Relaxed structures: MgPd3Au12

One point defect at a time was put into MgPd3Au12: Pd vacancy (site 1 of 2); Mg-on-Au antisite (site 4 of 5); N interstitial. The perfect cell has 32 atoms. Its lattice was held, and the atoms relaxed.

MgPd3Au12 (P4/mmm), relaxed in PBEsol:
{"group": "P4/mmm", "cell": {"a": 4.059, "c": 15.97}, "sites": [["Au", "1c", 0.5, 0.5, 0], ["Au", "1d", 0.5, 0.5, 0.5], ["Au", "2h", 0.5, 0.5, 0.2514], ["Au", "4i", 0, 0.5, 0.1265], ["Au", "4i", 0, 0.5, 0.3759], ["Mg", "1a", 0, 0, 0], ["Pd", "1b", 0, 0, 0.5], ["Pd", "2g", 0, 0, 0.2519]]}

A neutral Pd vacancy (site 1 of 2) in MgPd3Au12 (P4/mmm), 32-atom cell, relaxed in r2SCAN:
{"group": "I4/mmm", "cell": {"a": 5.79, "c": 32.279}, "sites": [["Au", "4c", 0, 0.5, 0], ["Au", "4d", 0, 0.5, 0.25], ["Au", "8g", 0, 0.5, 0.1234], ["Au", "16m", 0.2474, 0.2474, 0.0608], ["Au", "16m", 0.2499, 0.2499, 0.1866], ["Mg", "4e", 0, 0, 0.2499], ["Pd", "2b", 0, 0, 0.5], ["Pd", "4e", 0, 0, 0.1232], ["Pd", "4e", 0, 0, 0.3762]]}

A neutral Pd vacancy (site 1 of 2) in MgPd3Au12 (P4/mmm), 32-atom cell, relaxed in PBEsol:
{"group": "I4/mmm", "cell": {"a": 5.741, "c": 31.941}, "sites": [["Au", "4c", 0, 0.5, 0], ["Au", "4d", 0, 0.5, 0.25], ["Au", "8g", 0, 0.5, 0.1233], ["Au", "16m", 0.2474, 0.2474, 0.0607], ["Au", "16m", 0.25, 0.25, 0.3137], ["Mg", "4e", 0, 0, 0.2499], ["Pd", "2b", 0, 0, 0.5], ["Pd", "4e", 0, 0, 0.123], ["Pd", "4e", 0, 0, 0.3765]]}

A neutral Mg-on-Au antisite (site 4 of 5) in MgPd3Au12 (P4/mmm), 32-atom cell, relaxed in r2SCAN:
32
Lattice="-4.0943 4.0943 0 -4.0943 -4.0943 0 0 4.0943 16.1394" pbc="T T T"
Au -5.974 -2.047 0.043
Au -2.215 -2.047 0.043
Au -6.141 0 2.029
Au -2.047 0 2.029
Au -4.094 2.047 1.995
Mg -4.094 -2.047 2.244
Pd -4.094 -0.011 4.041
Pd -4.094 4.105 4.041
Au -6.124 2.047 4.05
Au -2.064 2.047 4.05
Au -4.094 -2.047 6.047
Au -6.141 0 6.059
Au -2.047 0 6.059
Au -4.094 2.047 6.095
Pd -4.094 -0.006 8.067
Au -6.151 2.047 8.069
Au -2.037 2.047 8.069
Pd -4.094 4.1 8.067
Au -4.094 2.047 10.061
Au -6.141 4.094 10.072
Au -2.047 4.094 10.072
Au -4.094 6.141 10.079
Pd -4.094 0 12.077
Au -6.136 2.047 12.075
Au -2.053 2.047 12.075
Pd -4.094 4.094 12.077
Au -4.094 2.047 14.072
Au -6.141 4.094 14.111
Au -2.047 4.094 14.111
Au -4.094 6.141 14.085
Mg -4.094 4.207 16.082
Mg -4.094 8.076 16.082

A neutral Mg-on-Au antisite (site 4 of 5) in MgPd3Au12 (P4/mmm), 32-atom cell, relaxed in PBEsol:
32
Lattice="-4.0593 4.0593 0 -4.0593 -4.0593 0 0 4.0593 15.9703" pbc="T T T"
Au -5.959 -2.03 0.03
Au -2.159 -2.03 0.03
Au -6.089 0 2.017
Au -2.03 0 2.017
Au -4.059 2.03 1.988
Mg -4.059 -2.03 2.21
Pd -4.059 -0.007 4.013
Au -6.069 2.03 4.016
Au -2.049 2.03 4.016
Pd -4.059 4.067 4.013
Au -4.059 -2.03 5.988
Au -6.089 0 6.002
Au -2.03 0 6.002
Au -4.059 2.03 6.035
Pd -4.059 -0.006 7.984
Au -6.098 2.03 7.986
Au -2.02 2.03 7.986
Pd -4.059 4.065 7.984
Au -4.059 2.03 9.953
Au -6.089 4.059 9.965
Au -2.03 4.059 9.965
Au -4.059 6.089 9.97
Pd -4.059 0.002 11.943
Au -6.083 2.03 11.945
Au -2.035 2.03 11.945
Pd -4.059 4.058 11.943
Au -4.059 2.03 13.929
Au -6.089 4.059 13.95
Au -2.03 4.059 13.95
Au -4.059 6.089 13.924
Mg -4.059 4.158 15.915
Mg -4.059 8.02 15.915

A neutral N interstitial in MgPd3Au12 (P4/mmm), 32-atom cell, relaxed in r2SCAN:
{"group": "Fmmm", "cell": {"a": 8.189, "b": 8.189, "c": 32.279}, "sites": [["Au", "8d", 0.25, 0, 0.25], ["Au", "8g", 0.2221, 0, 0], ["Au", "8i", 0, 0, 0.0661], ["Au", "8i", 0, 0, 0.1891], ["Au", "8i", 0, 0, 0.3115], ["Au", "8i", 0, 0, 0.4305], ["Au", "16j", 0.25, 0.25, 0.0641], ["Au", "16j", 0.25, 0.25, 0.189], ["Au", "16n", 0.2479, 0, 0.1276], ["Mg", "8h", 0, 0.2476, 0.5], ["N", "4b", 0, 0, 0.5], ["Pd", "8c", 0, 0.25, 0.25], ["Pd", "16m", 0, 0.2483, 0.128]]}

A neutral N interstitial in MgPd3Au12 (P4/mmm), 32-atom cell, relaxed in PBEsol:
{"group": "Fmmm", "cell": {"a": 8.119, "b": 8.119, "c": 31.941}, "sites": [["Au", "8d", 0.25, 0, 0.25], ["Au", "8g", 0.2248, 0, 0], ["Au", "8i", 0, 0, 0.0661], ["Au", "8i", 0, 0, 0.1891], ["Au", "8i", 0, 0, 0.3114], ["Au", "8i", 0, 0, 0.4308], ["Au", "16j", 0.25, 0.25, 0.0644], ["Au", "16j", 0.25, 0.25, 0.189], ["Au", "16n", 0.248, 0, 0.1277], ["Mg", "8h", 0, 0.2499, 0], ["N", "4b", 0, 0, 0.5], ["Pd", "8c", 0, 0.25, 0.25], ["Pd", "16m", 0, 0.2486, 0.128]]}
